Relaxed structures: FeCo4Ni3

The amount of Ga in FeCo4Ni3 was varied, by putting it in place of one Co atom (next to 6 Co, 3 Fe and 3 Ni) in cells of 32 and 8 atoms. In each cell the atoms and the lattice relaxed.

Ga substituting for Co (next to 6 Co, 3 Fe and 3 Ni) in FeCo4Ni3 (P3m1), 25% Ga, spin-polarized, relaxed in PBEsol (VASP):
8
Lattice="1.2564 2.1761 0 1.2564 -2.1761 0 0 0 -15.9" pbc="T T T"
Fe 0 0 -14.969
Ga 1.256 0.725 -12.884
Ni 0 0 -10.869
Co 1.256 0.725 -8.896
Ni 0 0 -6.955
Ni 1.256 0.725 -4.956
Co 0 0 -3.009
Co 1.256 0.725 -1.063
